Hexagonal BaYSiH from first principles

This crystal was derived from BaAlSiH (P3m1) by replacing Al by Y.

PBEsol: plane-wave DFT (VASP), gave the structure
PET-OMat-S: machine-learned potential, relaxed for itself
PBE: plane-wave DFT (GPAW), relaxed for itself

Computing times, on virtual CPUs of a shared server
Method | k-points | One run
PBEsol (VASP) | 11×11×8 | not given
PBE (GPAW) | 11×11×8 | 1.8 min on 2 CPUs
MS2 (VASP) | 11×11×8 | not given
PET-OMat-S | n/a | under 1 s on 1 CPU
One run is the wall time to compute the 4-atom cell from scratch, at fixed geometry with those k-points, plus any analysis of its bands, orbitals and charges, which differs between methods.

The density of states is a broadened average over interpolated bands, and can be 20% or more from the value at the Fermi level itself. The orbitals' densities at the program's own Fermi level add up to more than the PBEsol density of states. Two such values in three are over 10% too low, and some by half.

The crystal is hexagonal, P-6m2 (No. 187), with a = 4.857 Å, c = 4.742 Å. Its sites are H 1e (2/3, 1/3, 0); Y 1f (2/3, 1/3, 1/2); Si 1d (1/3, 2/3, 1/2); Ba 1a (0, 0, 0).

At 0 K, PBEsol finds no imaginary vibration at the zone centre.

Property | Method and value
Formation energy (eV/atom) | PBEsol gives −0.483, PET-OMat-S gives −0.454, PBE gives −0.461
Volume per atom (Å³) | PBEsol gives 24.22, PET-OMat-S gives 25.24, PBE gives 25.25
Bulk modulus (GPa) | PET-OMat-S gives 42
Density of states at E_F (states/eV per atom) | PBEsol gives 0.08, PBE gives 0.06
Highest phonon at Γ (cm⁻¹) | PBEsol gives 792, PET-OMat-S gives 679

It has no band gap in PBEsol.